Relaxed structures: HfTa3Nb4

In HfTa3Nb4, every Hf atom was replaced by Sc, Ti or Zr. Each began in the structure of HfTa3Nb4, and the atoms and the lattice relaxed within its symmetry.

HfTa3Nb4 (P4/mmm), relaxed in r2SCAN-L (VASP):
{"group": "P4/mmm", "cell": {"a": 4.714, "c": 6.699}, "sites": [["Hf", "1a", 0, 0, 0], ["Nb", "4i", 0, 0.5, 0.2582], ["Ta", "1b", 0, 0, 0.5], ["Ta", "1c", 0.5, 0.5, 0], ["Ta", "1d", 0.5, 0.5, 0.5]]}

HfTa3Nb4 (P4/mmm), relaxed in HISS (our DFT code):
{"group": "P4/mmm", "cell": {"a": 4.697, "c": 6.715}, "sites": [["Hf", "1a", 0, 0, 0], ["Nb", "4i", 0, 0.5, 0.2614], ["Ta", "1b", 0, 0, 0.5], ["Ta", "1c", 0.5, 0.5, 0], ["Ta", "1d", 0.5, 0.5, 0.5]]}

HfTa3Nb4 (P4/mmm), relaxed in HSE06 (our DFT code):
{"group": "P4/mmm", "cell": {"a": 4.706, "c": 6.674}, "sites": [["Hf", "1a", 0, 0, 0], ["Nb", "4i", 0, 0.5, 0.2611], ["Ta", "1b", 0, 0, 0.5], ["Ta", "1c", 0.5, 0.5, 0], ["Ta", "1d", 0.5, 0.5, 0.5]]}

ScTa3Nb4 (P4/mmm), relaxed in r2SCAN (our DFT code):
{"group": "P4/mmm", "cell": {"a": 4.711, "c": 6.674}, "sites": [["Nb", "4i", 0, 0.5, 0.2618], ["Sc", "1a", 0, 0, 0], ["Ta", "1b", 0, 0, 0.5], ["Ta", "1c", 0.5, 0.5, 0], ["Ta", "1d", 0.5, 0.5, 0.5]]}

ScTa3Nb4 (P4/mmm), relaxed in HISS (our DFT code):
{"group": "P4/mmm", "cell": {"a": 4.731, "c": 6.631}, "sites": [["Nb", "4i", 0, 0.5, 0.2632], ["Sc", "1a", 0, 0, 0], ["Ta", "1b", 0, 0, 0.5], ["Ta", "1c", 0.5, 0.5, 0], ["Ta", "1d", 0.5, 0.5, 0.5]]}

ScTa3Nb4 (P4/mmm), relaxed in HSE06 (our DFT code):
{"group": "P4/mmm", "cell": {"a": 4.731, "c": 6.615}, "sites": [["Nb", "4i", 0, 0.5, 0.2634], ["Sc", "1a", 0, 0, 0], ["Ta", "1b", 0, 0, 0.5], ["Ta", "1c", 0.5, 0.5, 0], ["Ta", "1d", 0.5, 0.5, 0.5]]}

TiTa3Nb4 (P4/mmm), relaxed in r2SCAN (our DFT code):
{"group": "P4/mmm", "cell": {"a": 4.67, "c": 6.572}, "sites": [["Nb", "4i", 0, 0.5, 0.2514], ["Ta", "1b", 0, 0, 0.5], ["Ta", "1c", 0.5, 0.5, 0], ["Ta", "1d", 0.5, 0.5, 0.5], ["Ti", "1a", 0, 0, 0]]}

TiTa3Nb4 (P4/mmm), relaxed in HISS (our DFT code):
{"group": "P4/mmm", "cell": {"a": 4.655, "c": 6.6}, "sites": [["Nb", "4i", 0, 0.5, 0.2526], ["Ta", "1b", 0, 0, 0.5], ["Ta", "1c", 0.5, 0.5, 0], ["Ta", "1d", 0.5, 0.5, 0.5], ["Ti", "1a", 0, 0, 0]]}

TiTa3Nb4 (P4/mmm), relaxed in HSE06 (our DFT code):
{"group": "P4/mmm", "cell": {"a": 4.662, "c": 6.574}, "sites": [["Nb", "4i", 0, 0.5, 0.2524], ["Ta", "1b", 0, 0, 0.5], ["Ta", "1c", 0.5, 0.5, 0], ["Ta", "1d", 0.5, 0.5, 0.5], ["Ti", "1a", 0, 0, 0]]}

ZrTa3Nb4 (P4/mmm), relaxed in r2SCAN-L (VASP):
{"group": "P4/mmm", "cell": {"a": 4.721, "c": 6.707}, "sites": [["Nb", "4i", 0, 0.5, 0.258], ["Ta", "1b", 0, 0, 0.5], ["Ta", "1c", 0.5, 0.5, 0], ["Ta", "1d", 0.5, 0.5, 0.5], ["Zr", "1a", 0, 0, 0]]}

ZrTa3Nb4 (P4/mmm), relaxed in HISS (our DFT code):
{"group": "P4/mmm", "cell": {"a": 4.699, "c": 6.731}, "sites": [["Nb", "4i", 0, 0.5, 0.2612], ["Ta", "1b", 0, 0, 0.5], ["Ta", "1c", 0.5, 0.5, 0], ["Ta", "1d", 0.5, 0.5, 0.5], ["Zr", "1a", 0, 0, 0]]}

ZrTa3Nb4 (P4/mmm), relaxed in HSE06 (our DFT code):
{"group": "P4/mmm", "cell": {"a": 4.716, "c": 6.649}, "sites": [["Nb", "4i", 0, 0.5, 0.26], ["Ta", "1b", 0, 0, 0.5], ["Ta", "1c", 0.5, 0.5, 0], ["Ta", "1d", 0.5, 0.5, 0.5], ["Zr", "1a", 0, 0, 0]]}
